Relaxed structures: Cd3SSe2

One point defect at a time was put into Cd3SSe2: Se vacancy (site 3 of 4); Cd vacancy (site 1 of 6); Cd vacancy (site 4 of 6). The perfect cell has 36 atoms. Its lattice was held, and the atoms relaxed.

A neutral Se vacancy (site 3 of 4) in Cd3SSe2 (Cm), 36-atom cell, relaxed in r2SCAN:
35
Lattice="7.8976 6.4218 0.0003 -7.8976 6.4218 -0.0003 -2.6881 0 9.8151" pbc="T T T"
Cd 4.331 4.291 0.46
Cd -3.631 6.422 0.516
Cd 4.331 8.553 0.46
Cd 0.456 2.143 1.067
Cd 0.456 10.701 1.067
Se -5.996 6.422 1.727
Cd 0.626 6.422 1.738
Se 1.976 4.211 1.833
Se 1.976 8.632 1.833
S -1.79 2.123 2.308
S -1.79 10.721 2.308
S -1.79 6.422 2.364
Cd -1.982 4.232 3.764
Cd 5.923 6.422 3.762
Cd -1.982 8.612 3.764
Cd -5.502 6.422 4.34
Cd 2.386 4.249 4.518
Cd 2.386 8.594 4.518
S -4.202 4.32 5.043
S 3.675 6.422 5.016
S -4.202 8.524 5.043
Se -7.89 6.422 5.537
Se -0.061 4.335 5.616
Se -0.061 8.509 5.616
Cd -0.15 2.125 7.128
Cd -0.15 10.719 7.128
Cd -0.899 6.422 7.175
Cd -3.498 4.806 7.526
Cd -3.498 8.038 7.526
Cd 3.966 6.422 7.567
Se -2.572 2.268 8.252
Se -2.572 10.576 8.252
Se 1.503 6.422 8.712
Se -5.935 4.327 8.772
Se -5.935 8.517 8.772

A neutral Se vacancy (site 3 of 4) in Cd3SSe2 (Cm), 36-atom cell, relaxed in PBEsol:
35
Lattice="7.8306 6.3643 -0.0015 -7.8306 6.3643 0.0015 -2.6675 0 9.7302" pbc="T T T"
Cd 4.299 4.256 0.457
Cd -3.594 6.364 0.508
Cd 4.299 8.473 0.457
Cd 0.451 2.123 1.059
Cd 0.451 10.606 1.059
Se -5.941 6.364 1.712
Cd 0.621 6.364 1.718
Se 1.965 4.169 1.818
Se 1.965 8.56 1.818
S -1.774 2.104 2.291
S -1.776 6.364 2.345
S -1.774 10.625 2.291
Cd -1.966 4.196 3.73
Cd 5.871 6.364 3.729
Cd -1.966 8.532 3.73
Cd -5.452 6.364 4.304
Cd 2.36 4.216 4.478
Cd 2.36 8.513 4.478
S -4.168 4.278 4.997
S 3.644 6.364 4.974
S -4.168 8.45 4.997
Se -7.821 6.364 5.491
Se -0.066 4.296 5.575
Se -0.066 8.432 5.575
Cd -0.153 2.102 7.073
Cd -0.905 6.364 7.112
Cd -0.153 10.627 7.073
Cd -3.467 4.771 7.452
Cd 3.926 6.364 7.503
Cd -3.467 7.957 7.452
Se -2.558 2.253 8.18
Se -2.558 10.476 8.18
Se 1.476 6.364 8.627
Se -5.877 4.285 8.692
Se -5.877 8.444 8.692

A neutral Cd vacancy (site 1 of 6) in Cd3SSe2 (Cm), 36-atom cell, spin-polarized, relaxed in r2SCAN:
35
Lattice="7.8976 6.4218 0.0003 -7.8976 6.4218 -0.0003 -2.6881 0 9.8151" pbc="T T T"
Cd 4.275 4.194 0.568
Cd 4.275 8.65 0.568
Cd 0.505 2.043 1.193
Cd 0.433 6.422 1.181
Cd 0.505 10.801 1.193
Se -5.824 6.422 1.657
Se 1.896 4.265 1.78
Se 1.896 8.579 1.78
S -1.786 2.146 2.362
S -1.78 6.422 2.361
S -1.786 10.697 2.362
Cd -1.954 4.325 3.746
Cd -1.954 8.519 3.746
Cd 5.916 6.422 3.764
Cd -5.494 6.422 4.259
Cd 2.418 4.258 4.377
Cd 2.418 8.586 4.377
S -4.211 4.298 5.015
S 3.666 6.422 5.008
S -4.211 8.546 5.015
Se -7.878 6.422 5.524
Se 0.025 4.258 5.574
Se 0.025 8.585 5.574
Cd -0.161 2.111 7.143
Cd -0.162 6.422 7.091
Cd -0.161 10.733 7.143
Cd 4.059 6.422 7.53
Cd -3.913 4.31 7.556
Cd -3.913 8.533 7.556
Se -2.543 2.16 8.332
Se -2.497 6.422 8.328
Se -2.543 10.684 8.332
Se -6.154 4.427 8.941
Se 1.771 6.422 8.901
Se -6.154 8.417 8.941

A neutral Cd vacancy (site 1 of 6) in Cd3SSe2 (Cm), 36-atom cell, spin-polarized, relaxed in PBEsol (doubtful):
35
Lattice="7.8306 6.3643 -0.0015 -7.8306 6.3643 0.0015 -2.6675 0 9.7302" pbc="T T T"
Cd 4.245 4.139 0.543
Cd 4.245 8.59 0.543
Cd 0.499 2.015 1.189
Cd 0.404 6.364 1.179
Cd 0.499 10.713 1.189
Se -5.73 6.364 1.613
Se 1.882 4.226 1.752
Se 1.882 8.502 1.752
S -1.771 2.133 2.339
S -1.804 6.364 2.313
S -1.771 10.596 2.339
Cd -1.932 4.299 3.716
Cd 5.861 6.364 3.725
Cd -1.932 8.429 3.716
Cd -5.46 6.364 4.212
Cd 2.398 4.217 4.333
Cd 2.398 8.511 4.333
S -4.176 4.264 4.971
S 3.634 6.364 4.959
S -4.176 8.464 4.971
Se 0.027 4.219 5.527
Se -7.813 6.364 5.48
Se 0.027 8.51 5.527
Cd -0.161 6.364 7.035
Cd -0.138 2.097 7.095
Cd -0.138 10.631 7.095
Cd -3.915 4.271 7.499
Cd 4.039 6.364 7.458
Cd -3.915 8.458 7.499
Se -2.518 2.149 8.262
Se -2.486 6.364 8.257
Se -2.518 10.579 8.262
Se 1.765 6.364 8.821
Se -6.11 4.457 8.905
Se -6.11 8.272 8.905
